Computed properties of Sc2Zn (Cmcm)

The starting structure is a calculated one, made by putting other elements into a structure from the Materials Project or the Crystallography Open Database and relaxing it with the learned potential PET-OMat.

Structure relaxed by r2SCAN in a DFT program. Relaxed separately: the hybrid HSE06, PBEsol and the machine-learned potential PET-OMat-S.

Computing times, on virtual CPUs of a shared AMD EPYC server
Method | k-points | One run
r2SCAN | 11×8×11 | 72 s on 1 CPU
PBEsol | 11×8×11 | 57 s on 1 CPU
r2SCAN+SOC | 11×8×11 | 85 s on 2 CPUs
HSE06 | 9×7×9 | 44 s on 8 CPUs
PET-OMat-S | n/a | under 1 s on 1 CPU
One run is the wall time to compute the 6-atom cell from scratch, at fixed geometry with those k-points, plus any analysis of its bands, orbitals and charges, which differs between methods.

HSE06 tends to make a metal's bands too wide and its moments too large, so a GGA is often nearer to measurement. The density of states is a broadened average over interpolated bands, and can be 20% or more from the value at the Fermi level itself.

data_Sc2Zn
_symmetry_space_group_name_H-M 'Cmcm'
_symmetry_Int_Tables_number 63
_cell_length_a 3.385
_cell_length_b 15.121
_cell_length_c 4.799
_cell_angle_alpha 90
_cell_angle_beta 90
_cell_angle_gamma 90
loop_
_atom_site_label
_atom_site_fract_x
_atom_site_fract_y
_atom_site_fract_z
Sc1 0 0.0813 0.75
Sc2 0 0.224 0.25
Zn1 0 0.5741 0.25

At 0 K, r2SCAN finds no imaginary vibration at the zone centre.

Property | r2SCAN | HSE06 | PBEsol | PET-OMat-S
Formation energy (eV/atom) | −0.275 | −0.264 | −0.250 | −0.250
Volume per atom (Å³) | 20.47 | 20.94 | 19.74 | 20.72
Bulk modulus (GPa) | n/a | n/a | 70 | 64
Density of states at E_F (states/eV per atom) | 0.97 | 0.74 | 1.02 | n/a
Shear modulus (GPa) | n/a | n/a | 37 | 36
Debye temperature from elasticity (K) | n/a | n/a | 357 | 356
Highest phonon at Γ (cm⁻¹) | 270 | 270 | 273 | 261

It has no band gap in r2SCAN, and the states at the Fermi level are mainly Sc d. It has none in HSE06 either.